Relaxed structures from a DFT study of Ag on In's site in ZnInGaO4 (R3m)

They can include metastable forms and reference structures, such as a clean host or a free molecule. Learned potentials proposed many of the starting structures, and made any amorphous part.

A periodic cell (AgGa9In8O36Zn9, charge +2), relaxed in DD-RSH-CAM:
63
Lattice="-4.966 -8.6013 0 4.966 -8.6013 0 -1.6553 -4.7785 8.5883" pbc="T T T"
Zn -3.3 -5.715 0.002
Zn -0.006 -5.744 0.003
Zn -1.676 -2.903 0.006
Zn 0.022 -11.494 0.051
O 0.012 -15.282 0.505
O -3.302 -9.574 0.526
O 3.298 -9.59 0.506
O -1.658 -12.443 0.564
O 1.671 -12.446 0.61
O 0.005 -9.565 0.563
O -1.673 -6.694 0.584
O 1.661 -6.706 0.576
O -0.014 -3.824 0.584
O -0.003 -17.212 2.416
Ga 0 -15.328 2.445
Ga 3.333 -9.555 2.446
Ga -1.649 -12.434 2.521
O -0.001 -11.479 2.495
Ga -3.332 -9.556 2.451
Ga 0.001 -9.575 2.521
Ga -1.665 -6.708 2.548
Ga 1.667 -6.708 2.536
O 0.002 -5.747 2.547
Ga 0.001 -3.823 2.548
O -1.619 -14.365 2.561
O 1.621 -14.368 2.584
Ga 1.649 -12.433 2.551
O -3.307 -11.448 2.561
O 3.311 -11.439 2.58
O -1.681 -8.631 2.559
O 1.688 -8.636 2.562
O -1.507 -18.076 4.532
O -0.007 -15.479 4.534
O -3.29 -15.315 4.506
O -4.963 -12.412 4.511
O -1.65 -12.431 4.469
O 1.648 -12.431 4.478
O -0.003 -9.576 4.47
O -3.456 -9.484 4.531
O -1.674 -6.717 4.513
Ag -0.002 -17.213 5.529
In -1.664 -14.33 5.511
In 1.66 -14.333 5.512
In -3.295 -11.493 5.514
In -0.004 -11.477 5.531
In 3.301 -11.491 5.513
In -1.636 -8.62 5.516
In 1.636 -8.614 5.51
In 0.001 -5.746 5.545
O -1.51 -16.342 6.549
O -0.004 -13.419 6.54
O 1.678 -10.505 6.54
O -4.959 -10.353 6.538
O -3.456 -7.748 6.54
O -3.303 -13.384 6.581
O -1.683 -10.508 6.566
O -0.002 -7.666 6.581
O -1.662 -4.786 6.567
Zn -0.009 -13.388 8.542
Zn 1.647 -10.519 8.542
Zn -1.653 -4.792 8.548
Zn -3.305 -13.383 8.571
Zn -0.004 -7.666 8.57

A periodic cell (AgGa9In8O36Zn9, charge +1, net moment 1 μB), relaxed in DD-RSH-CAM:
63
Lattice="-4.966 -8.6013 0 4.966 -8.6013 0 -1.6553 -4.7785 8.5883" pbc="T T T"
Zn 0.028 -11.459 0.01
Zn 1.68 -14.324 0.186
O -1.655 -12.39 0.532
O 3.315 -9.56 0.533
O -3.313 -9.54 0.541
O -0.011 -15.266 0.568
O 1.677 -12.396 0.579
O 0.009 -9.543 0.576
O -1.623 -6.723 0.583
O 1.645 -6.7 0.559
O -0.014 -3.815 0.567
O 0.001 -17.168 2.475
Ga -0.011 -15.241 2.523
O -1.694 -14.301 2.46
O 1.702 -14.312 2.453
Ga -1.658 -12.401 2.495
Ga 1.667 -12.396 2.532
O 0.005 -11.463 2.48
O -3.318 -11.428 2.532
Ga 0.007 -9.562 2.53
Ga -3.346 -9.531 2.488
Ga 3.353 -9.531 2.486
Ga -1.637 -6.704 2.543
Ga 1.661 -6.691 2.52
O 0.008 -5.731 2.536
Ga 0.003 -3.813 2.53
O 3.327 -11.422 2.559
O -1.683 -8.629 2.578
O 1.698 -8.621 2.564
O 0.007 -15.089 4.386
O -1.638 -12.397 4.441
O -3.293 -15.311 4.488
O -4.961 -12.422 4.49
O 1.646 -12.405 4.455
O 0.009 -9.558 4.475
O -1.668 -6.706 4.493
O -1.498 -18.138 4.577
O -3.461 -9.543 4.568
In -1.62 -14.333 5.474
In 1.624 -14.336 5.494
In -3.265 -11.517 5.48
In 0.001 -11.46 5.542
In 3.275 -11.513 5.489
In -1.665 -8.61 5.517
In 1.671 -8.603 5.53
In 0.004 -5.747 5.537
Ag 0.002 -17.226 5.559
O -1.513 -16.308 6.534
O -3.441 -7.715 6.528
O -3.286 -13.399 6.56
O -0.002 -13.361 6.574
O -1.677 -10.503 6.562
O 1.676 -10.503 6.563
O -0.006 -7.656 6.575
O -1.673 -4.791 6.564
O -4.955 -10.722 6.733
Zn 0.001 -13.375 8.549
Zn 1.646 -16.243 8.567
Zn -3.298 -13.391 8.55
Zn 3.306 -13.355 8.558
Zn -1.654 -10.514 8.571
Zn 1.642 -10.496 8.573
Zn -0.012 -7.631 8.563

A periodic cell (AgGa9In8O36Zn9, charge -1, atomic moments summing to 0.9 μB), relaxed in r2SCAN:
63
Lattice="-4.966 -8.6013 0 4.966 -8.6013 0 -1.6553 -4.7785 8.5883" pbc="T T T"
Zn -1.643 -2.877 0.012
O 1.643 -12.434 0.541
O -0.025 -9.58 0.54
O -1.647 -6.702 0.539
O 1.658 -6.685 0.538
O 0.041 -3.842 0.549
O -0.011 -15.304 0.564
O -1.649 -12.419 0.55
O -3.33 -9.559 0.556
O 3.286 -9.547 0.566
O 3.321 -11.512 2.433
O -0.026 -17.216 2.512
Ga -0.004 -15.304 2.538
O 1.662 -14.352 2.465
O -1.658 -14.331 2.49
Ga -1.651 -12.42 2.517
Ga 1.658 -12.443 2.518
O -3.301 -11.459 2.508
O 0.009 -11.473 2.514
Ga -0.021 -9.561 2.517
Ga 3.275 -9.577 2.52
Ga -3.335 -9.549 2.545
O -1.673 -8.606 2.485
O 1.613 -8.586 2.456
Ga -1.65 -6.695 2.511
Ga 1.653 -6.687 2.505
O 0.003 -5.741 2.485
Ga 0.017 -3.833 2.508
O -3.305 -15.288 4.448
O -4.958 -12.433 4.447
O 3.119 -9.682 4.392
O -1.635 -6.682 4.445
O 0.018 -15.225 4.461
O 1.653 -12.453 4.463
O -1.66 -12.424 4.467
O -3.291 -9.557 4.489
O -0.033 -9.557 4.464
In -1.643 -14.347 5.534
In -3.321 -11.461 5.549
In 0.002 -11.471 5.536
In 3.309 -11.464 5.538
In 1.663 -8.617 5.516
In 0.002 -5.732 5.538
Ag 0.008 -17.204 5.574
In 1.663 -14.348 5.574
In -1.659 -8.587 5.573
O -1.684 -16.245 6.589
O -3.304 -13.389 6.596
O -0.011 -13.369 6.618
O -4.978 -10.597 6.626
O -1.655 -10.523 6.603
O 1.635 -10.521 6.616
O 0.046 -7.64 6.592
O -1.636 -4.756 6.604
O -3.088 -7.517 6.699
Zn -1.648 -16.26 8.539
Zn -3.331 -13.394 8.563
Zn -0.024 -13.382 8.584
Zn 3.287 -13.39 8.571
Zn -4.975 -10.527 8.572
Zn -1.652 -10.52 8.561
Zn 1.66 -10.512 8.575
Zn 0.008 -7.638 8.554
